Relaxed structures: NaHSe

The crystal structure of NaHSe was changed from P4/nmm to Aem2, Ama2 or C2/m. The composition was held, and the atoms and the lattice relaxed within each structure's symmetry.

NaHSe (P4/nmm), unstable to distortion according to a learned potential, relaxed in rev-vdW-DF2 (VASP):
{"group": "P4/nmm", "origin": 2, "cell": {"a": 5.575, "c": 4.15}, "sites": [["H", "2c", 0.25, 0.25, 0.594], ["Na", "2a", 0.25, 0.75, 0], ["Se", "2c", 0.25, 0.25, 0.2363]]}

NaHSe (P4/nmm), unstable to distortion according to a learned potential, relaxed in LDA (GPAW):
{"group": "P4/nmm", "origin": 2, "cell": {"a": 5.442, "c": 3.873}, "sites": [["H", "2c", 0.25, 0.25, 0.6343], ["Na", "2a", 0.25, 0.75, 0], ["Se", "2c", 0.25, 0.25, 0.2502]]}

NaHSe (P4/nmm), unstable to distortion according to a learned potential, relaxed in r2SCAN+D3(BJ) (VASP):
{"group": "P4/nmm", "origin": 2, "cell": {"a": 5.502, "c": 4.1}, "sites": [["H", "2c", 0.25, 0.25, 0.5994], ["Na", "2a", 0.25, 0.75, 0], ["Se", "2c", 0.25, 0.25, 0.2423]]}

NaHSe (P4/nmm), unstable to distortion according to a learned potential, relaxed in optB88-vdW (SIESTA):
{"group": "P4/nmm", "origin": 2, "cell": {"a": 5.581, "c": 4.176}, "sites": [["H", "2c", 0.25, 0.25, 0.5947], ["Na", "2a", 0.25, 0.75, 0], ["Se", "2c", 0.25, 0.25, 0.2368]]}

NaHSe (started in P4mm), unstable to distortion according to a learned potential, relaxed in optB88-vdW (SIESTA):
{"group": "Pmm2", "cell": {"a": 4.205, "b": 4.215, "c": 4.249}, "sites": [["H", "1d", 0.5, 0.5, 0.6548], ["Na", "1a", 0, 0, 0.0265], ["Se", "1d", 0.5, 0.5, 0.0085]]}

NaHSe (Ama2), relaxed in r2SCAN+D3(BJ) (VASP) (doubtful: it relaxed to a cell whose proportions differ from the given one's by over 8%):
{"group": "Ama2", "cell": {"a": 7.848, "b": 7.481, "c": 4.286}, "sites": [["H", "4b", 0.25, 0.3358, 0.9545], ["Na", "4a", 0, 0, 0.0073], ["Se", "4b", 0.25, 0.2484, 0.2624]]}

NaHSe (Ama2), relaxed in optB88-vdW (SIESTA):
{"group": "Ama2", "cell": {"a": 7.936, "b": 7.456, "c": 4.514}, "sites": [["H", "4b", 0.25, 0.1446, 0.5412], ["Na", "4a", 0, 0, 0.9844], ["Se", "4b", 0.25, 0.2433, 0.2504]]}

NaHSe (C2/m), unstable to distortion according to a learned potential, relaxed in LDA (GPAW) (doubtful: it relaxed to a cell whose proportions differ from the given one's by over 8%):
{"group": "C2/m", "cell": {"a": 8.936, "b": 4.558, "c": 6.735, "beta": 113.7}, "sites": [["H", "4i", 0.2082, 0.5, 0.0206], ["Na", "4i", 0.0524, 0, 0.287], ["Se", "4i", 0.224, 0.5, 0.2491]]}

NaHSe (C2/m), unstable to distortion according to a learned potential, relaxed in r2SCAN+D3(BJ) (VASP):
{"group": "C2/m", "cell": {"a": 8.893, "b": 4.734, "c": 7.071, "beta": 113.33}, "sites": [["H", "4i", 0.2041, 0.5, 0.0401], ["Na", "4i", 0.0576, 0, 0.2939], ["Se", "4i", 0.223, 0.5, 0.256]]}

NaHSe (C2/m), unstable to distortion according to a learned potential, relaxed in optB88-vdW (SIESTA):
{"group": "C2/m", "cell": {"a": 8.882, "b": 4.812, "c": 7.245, "beta": 112.53}, "sites": [["H", "4i", 0.195, 0.5, 0.0415], ["Na", "4i", 0.0562, 0, 0.292], ["Se", "4i", 0.2199, 0.5, 0.2583]]}
